Computed properties of Y3Sc4AlN8 (Pmmm)

This crystal was modelled from Y3Sc4InN8 (Pmmm; itself made from ScN by substitution) by replacing In by Al.

The DFT code relaxed the cell in PBEsol, with the DFT code's soft PAW datasets, plane waves to 420 eV, Gaussian smearing of 0.02 eV. A copy was also relaxed with the machine-learned potential PET-OMat-S and r2SCAN+D3(BJ).

Computing times, on virtual CPUs of a shared Intel Xeon (Granite Rapids) server
Method | k-points | One run
PBEsol | 8×4×3 | 69 s on 1 CPU
r2SCAN+D3(BJ) | 8×4×3 | 63 s on 1 CPU
PET-OMat-S | n/a | under 1 s on 1 CPU
One run is the wall time to compute the 16-atom cell from scratch, at fixed geometry with those k-points, plus any analysis of its bands, orbitals and charges, which differs between methods.

Property | PBEsol | PET-OMat-S | r2SCAN+D3(BJ)
Band gap (eV) | 0.02 | n/a | 0.48
Formation energy (eV/atom) | −1.764 | −1.691 | n/a
Volume per atom (Å³) | 12.09 | 12.45 | 12.19
Bulk modulus (GPa) | 192 | 175 | n/a
Shear modulus (GPa) | 136 | 125 | n/a
Highest TO phonon at Γ (cm⁻¹) | 681 | 668 | 705

The PBEsol gap is so narrow that the bands may be crossed or inverted.

At 0 K, PBEsol finds it unstable, with imaginary vibration at the zone centre (down to 193i cm⁻¹), though r2SCAN+D3(BJ) finds no imaginary vibration at the zone centre.

The crystal is orthorhombic (Pmmm). Its primitive cell in fractional coordinates:
a, b, c = 3.249, 6.489, 9.175 Å; α, β, γ = 90°, 90°, 90°
N 0 0.272 0.5
N 0 0.728 0.5
N 0.5 0 0.2537
N 0.5 0.5 0.2647
N 0 0.7478 0
N 0 0.2522 0
N 0.5 0.5 0.7353
N 0.5 0 0.7463
Sc 0 0.7436 0.7419
Sc 0 0.2564 0.7419
Sc 0 0.2564 0.2581
Sc 0 0.7436 0.2581
Y 0.5 0 0.5
Y 0.5 0 0
Y 0.5 0.5 0
Al 0.5 0.5 0.5

Y has 6 N at 2.26 to 2.43 Å; Sc has 6 N at 2.22 to 2.37 Å; Al has 6 N at 2.16 to 2.20 Å.